LaAuCo2 (R3m)

This crystal was derived from LaAuCu2 (R3m) by replacing Cu by Co.

How was it computed?
We optimised the atoms and lattice with plane-wave r2SCAN in our DFT code, keeping the symmetry. We then ran PBEsol+SOC (VASP) on the result. For comparison we relaxed it with the hybrid HSE06 (our DFT code) and PBEsol (our DFT code).

Computing times, on virtual CPUs of a shared AMD EPYC server
Method | k-points | One run
r2SCAN (our DFT code) | 10×10×10 | 3 min on 1 CPU
PBEsol (our DFT code) | 10×10×10 | 57 s on 1 CPU
PBEsol+SOC (VASP) | 10×10×10 | not given
revTPSS (VASP) | 10×10×10 | not given
HSE06 (our DFT code) | 8×8×8 | 3.3 min on 16 CPUs
PBEsol+DMFT (w2dynamics) | 12×12×12 | not given
One run is the wall time to compute the 4-atom cell from scratch, at fixed geometry with those k-points, plus any analysis of its bands, orbitals and charges, which differs between methods. DMFT's k-points and times are for primitive cells, which can have fewer atoms, and one run covers its bands and all the iterations of its loop.

r2SCAN tends to overstate a metal's moments. HSE06 tends to make a metal's bands too wide and its moments too large, so a GGA is often nearer to measurement. The density of states is a broadened average over interpolated bands, and can be 20% or more from the value at the Fermi level itself. Bulk LaAuCo2 was computed with parallel spins. At its relaxed geometry under PBEsol, one antiparallel start ends about 20 meV per magnetic atom higher, and no other order was tried. That test may not hold for r2SCAN, which finds much larger moments.

Where are the atoms?
The crystal is trigonal (R3m). Its primitive cell in POSCAR format:
LaAuCo2
1.0
2.065 3.5767 0
-2.065 3.5767 0
0 -2.3845 5.3246
Co La Au
2 1 1
Direct
0.7991 0.7991 0.3972
0.4727 0.4727 0.4181
0.0017 0.0017 0.0051
0.2052 0.2052 0.6156

What is known of its stability?
At 0 K, r2SCAN finds no imaginary vibration at the zone centre.

What does the calculation predict?
Property | r2SCAN | HSE06 | PBEsol | PBEsol+SOC
Formation energy (eV/atom) | −0.197 | −0.310 | −0.142 | n/a
Spin moment per atom (μB) | 0.70 | 0.87 | 0.62 | 0.64
Volume per atom (Å³) | 19.66 | 21.20 | 18.75 | n/a
Bulk modulus (GPa) | n/a | n/a | 101 | n/a
Density of states at E_F (states/eV per atom) | 0.48 | 0.48 | 0.68 | 0.69
Shear modulus (GPa) | n/a | n/a | 33 | n/a

It has no band gap in r2SCAN, and the states at the Fermi level are mainly Co d and La d. It has none in HSE06 either. The machine-learned potential SevenNet-0 disagrees on the shear modulus, giving 17 GPa. Dynamical mean-field theory (PBEsol+DMFT in w2dynamics; U = 7.3 eV and J = 0.88 eV on Co d; no 4f states) describes the paramagnet at 600 K. Such results depend on U and J. The paramagnet is a Fermi liquid. It has a mass enhancement of 2.5 and unscreened d moments of up to 0.9 μB.